Relaxed structures: PbS

One point defect at a time was put into PbS: S vacancy; Pb vacancy; O interstitial. The perfect cell has 32 atoms. Its lattice was held, and the atoms relaxed.

A neutral O interstitial in PbS (Fm-3m), 32-atom cell, relaxed in PW91 (VASP):
{"group": "R3m", "cell": {"a": 16.96, "c": 10.386}, "sites": [["O", "3a", 0, 0, 0.3574], ["Pb", "3a", 0, 0, 0.7505], ["Pb", "9b", 0.0018, 0.5009, 0.7503], ["Pb", "9b", 0.0829, 0.1659, 0.4208], ["Pb", "9b", 0.1769, 0.0885, 0.0769], ["Pb", "18c", 0.0835, 0.4164, 0.4159], ["S", "3a", 0, 0, 0.1968], ["S", "9b", 0.006, 0.503, 0.2452], ["S", "9b", 0.0834, 0.1669, 0.9106], ["S", "9b", 0.1697, 0.0848, 0.5839], ["S", "18c", 0.0852, 0.4164, 0.9145]]}
